Orthorhombic Ti2NBr from first principles

The starting structure is that of TiO (P-6m2), with O replaced by equal parts of N and Br in one ordered arrangement.

Structure relaxed by PBE in the program VASP. Also run on that structure: MS2 (VASP). Relaxed separately: the machine-learned potential MACE-MPA-0.

Computing times, on virtual CPUs of a shared server
Method | k-points | One run
PBE (VASP) | 12×13×7 | 2.1 min on 1 CPU
MS2 (VASP) | 12×13×7 | 8.8 min on 1 CPU
MACE-MPA-0 | n/a | under 1 s on 1 CPU
One run is the wall time to compute the 4-atom cell from scratch, at fixed geometry with those k-points, plus any analysis of its bands, orbitals and charges, which differs between methods.

The density of states is a broadened average over interpolated bands, and can be 20% or more from the value at the Fermi level itself. The formation energy's elemental references include the Br2 molecule. The Fermi velocity is from interpolated bands, which at times puts it 10 to 20% too low.

The crystal is orthorhombic (Pmm2). Its primitive cell in extended XYZ format, in Å:
4
Lattice="0 3.1425 0 3.0345 0 0 0 0 -5.9969" pbc="T T T"
N 1.517 0 -0.021
Ti 0 1.571 -5.416
Ti 0 0 -1.502
Br 1.517 1.571 -3.056

Property | Method and value
Formation energy (eV/atom) | PBE gives −0.845, MACE-MPA-0 gives −0.807
Volume per atom (Å³) | PBE gives 14.30, MACE-MPA-0 gives 14.39
Density of states at E_F (states/eV per atom) | PBE gives 0.59, MS2 gives 0.50
Mean Fermi velocity (10⁵ m/s) | PBE gives 2.2, MS2 gives 2.4

It has no band gap in PBE, and the states at the Fermi level are mainly Ti d.

At 0 K, MACE-MPA-0 finds almost no stiffness against one strain.